Relaxed structures: Ti5O9

In Ti5O9, one Ti atom in 10 (site 1 of 6) was replaced by Mg, Mn or In. All runs used one cell of 28 atoms, in which the atoms and the lattice relaxed.

Mg substituting for Ti (site 1 of 6) in Ti5O9 (P-1), 1 in 10, spin-polarized, relaxed in r2SCAN:
28
Lattice="5.5661 0.0037 -0.0123 2.2625 6.7443 -0.0076 2.183 2.3502 7.8113" pbc="T T T"
Mg 5.476 0.053 -0.004
Ti 6.616 3.42 0.025
O 4.991 4.266 0.039
O 2.407 4.752 0.462
O 4.125 6.819 0.783
O 4.439 0.569 1.56
Ti 2.871 1.657 1.681
O 6.691 2.628 1.709
Ti 3.969 5.044 1.698
O 3.938 3.163 2.245
O 5.61 5.041 2.682
O 2.833 5.522 3.172
Ti 5.585 3.18 3.33
Ti 6.74 6.592 3.256
O 5.062 7.628 3.463
O 5.567 1.34 3.912
O 7.25 3.279 4.355
O 4.47 3.733 4.913
Ti 2.779 4.664 4.976
Ti 3.92 8.087 4.964
O 6.73 5.853 5.141
O 3.821 6.292 5.845
O 5.544 8.322 6.166
O 6.179 2.11 6.513
Ti 5.705 6.413 6.578
Ti 4.618 2.948 6.679
O 2.705 4.153 6.851
O 5.132 4.651 7.561

Mg substituting for Ti (site 1 of 6) in Ti5O9 (P-1), 1 in 10, spin-polarized, relaxed in PBEsol (doubtful):
28
Lattice="5.5441 0.0008 -0.0109 2.25 6.7206 0.0026 2.175 2.3523 7.7945" pbc="T T T"
Mg 5.445 0.05 0
Ti 6.624 3.384 0.018
O 4.98 4.255 0.042
O 2.4 4.734 0.483
O 4.112 6.799 0.787
O 4.426 0.571 1.571
Ti 2.855 1.643 1.684
O 6.65 2.604 1.72
Ti 3.945 5.036 1.697
O 3.912 3.152 2.242
O 5.598 5.025 2.69
O 2.816 5.515 3.166
Ti 5.562 3.188 3.301
Ti 6.683 6.57 3.278
O 5.024 7.601 3.474
O 5.55 1.34 3.926
O 7.231 3.253 4.349
O 4.46 3.731 4.894
Ti 2.771 4.672 4.95
Ti 3.857 8.078 4.964
O 6.698 5.83 5.155
O 3.821 6.297 5.81
O 5.514 8.277 6.153
O 6.145 2.11 6.496
Ti 4.577 2.954 6.647
Ti 5.705 6.388 6.618
O 2.716 4.135 6.834
O 5.12 4.652 7.547

Mn substituting for Ti (site 1 of 6) in Ti5O9 (P-1), 1 in 10, spin-polarized, relaxed in r2SCAN:
28
Lattice="5.5819 -0.0014 -0.0196 2.2626 6.7541 -0.0056 2.1768 2.3581 7.8331" pbc="T T T"
Mn 5.458 0.077 0.021
Ti 6.644 3.415 0.006
O 5.004 4.265 0.033
O 2.417 4.738 0.459
O 4.155 6.827 0.786
O 4.433 0.584 1.592
Ti 2.861 1.667 1.701
O 6.697 2.626 1.703
Ti 3.981 5.039 1.716
O 3.938 3.167 2.246
O 5.623 5.051 2.686
O 2.825 5.537 3.172
Ti 5.607 3.185 3.331
Ti 6.729 6.603 3.294
O 5.04 7.639 3.479
O 5.573 1.334 3.928
O 7.268 3.278 4.363
O 4.476 3.737 4.915
Ti 2.797 4.686 4.957
Ti 3.899 8.113 4.968
O 6.738 5.85 5.163
O 3.836 6.315 5.848
O 5.562 8.304 6.164
O 6.169 2.117 6.513
Ti 5.726 6.406 6.609
Ti 4.597 2.957 6.682
O 2.72 4.172 6.849
O 5.135 4.655 7.579

Mn substituting for Ti (site 1 of 6) in Ti5O9 (P-1), 1 in 10, spin-polarized, relaxed in PBEsol (doubtful):
28
Lattice="5.5452 0.0029 -0.0123 2.2531 6.736 0.0063 2.1744 2.3632 7.7956" pbc="T T T"
Mn 5.441 0.043 0.002
Ti 6.615 3.399 0.012
O 4.974 4.268 0.042
O 2.398 4.738 0.481
O 4.126 6.828 0.796
O 4.438 0.577 1.552
Ti 2.848 1.652 1.693
O 6.661 2.622 1.721
Ti 3.949 5.038 1.707
O 3.919 3.16 2.24
O 5.613 5.043 2.687
O 2.83 5.53 3.174
Ti 5.564 3.202 3.305
Ti 6.689 6.589 3.272
O 5.022 7.618 3.482
O 5.545 1.347 3.928
O 7.235 3.261 4.361
O 4.463 3.748 4.891
Ti 2.777 4.685 4.95
Ti 3.858 8.102 4.96
O 6.701 5.845 5.151
O 3.821 6.314 5.831
O 5.526 8.287 6.147
O 6.143 2.124 6.509
Ti 5.711 6.401 6.604
Ti 4.56 2.978 6.66
O 2.703 4.145 6.839
O 5.113 4.677 7.544

In substituting for Ti (site 1 of 6) in Ti5O9 (P-1), 1 in 10, spin-polarized, relaxed in r2SCAN:
28
Lattice="5.6271 -0.013 -0.0504 2.2668 6.7592 -0.0151 2.1463 2.3603 7.8961" pbc="T T T"
In 5.504 0.069 0.014
Ti 6.663 3.397 -0.026
O 5.049 4.251 0.019
O 2.426 4.722 0.446
O 4.182 6.824 0.79
O 4.416 0.591 1.616
Ti 2.852 1.644 1.743
O 6.733 2.606 1.663
Ti 4.037 5.008 1.744
O 3.953 3.152 2.245
O 5.668 5.034 2.692
O 2.836 5.564 3.108
Ti 5.625 3.167 3.349
Ti 6.779 6.556 3.371
O 5.029 7.639 3.491
O 5.589 1.322 3.943
O 7.305 3.263 4.362
O 4.503 3.738 4.913
Ti 2.74 4.763 4.931
Ti 3.913 8.11 4.957
O 6.747 5.844 5.227
O 3.818 6.311 5.889
O 5.534 8.341 6.211
O 6.143 2.108 6.505
Ti 4.595 3.03 6.636
Ti 5.696 6.407 6.647
O 2.721 4.176 6.913
O 5.139 4.641 7.626

In substituting for Ti (site 1 of 6) in Ti5O9 (P-1), 1 in 10, spin-polarized, relaxed in PBEsol:
28
Lattice="5.6026 -0.0155 -0.0428 2.254 6.7459 0.002 2.1463 2.3714 7.8611" pbc="T T T"
In 5.476 0.056 0.019
Ti 6.656 3.379 -0.023
O 5.028 4.246 0.034
O 2.42 4.707 0.466
O 4.174 6.814 0.794
O 4.413 0.595 1.628
Ti 2.833 1.646 1.732
O 6.688 2.597 1.675
Ti 4.01 4.996 1.748
O 3.927 3.149 2.253
O 5.641 5.037 2.706
O 2.794 5.568 3.116
Ti 5.614 3.182 3.329
Ti 6.707 6.574 3.386
O 4.992 7.617 3.5
O 5.558 1.335 3.947
O 7.296 3.249 4.349
O 4.49 3.749 4.897
Ti 2.766 4.755 4.904
Ti 3.861 8.115 4.952
O 6.752 5.811 5.229
O 3.831 6.315 5.858
O 5.521 8.32 6.186
O 6.118 2.108 6.479
Ti 4.571 3.038 6.626
Ti 5.7 6.408 6.643
O 2.724 4.177 6.871
O 5.126 4.664 7.602
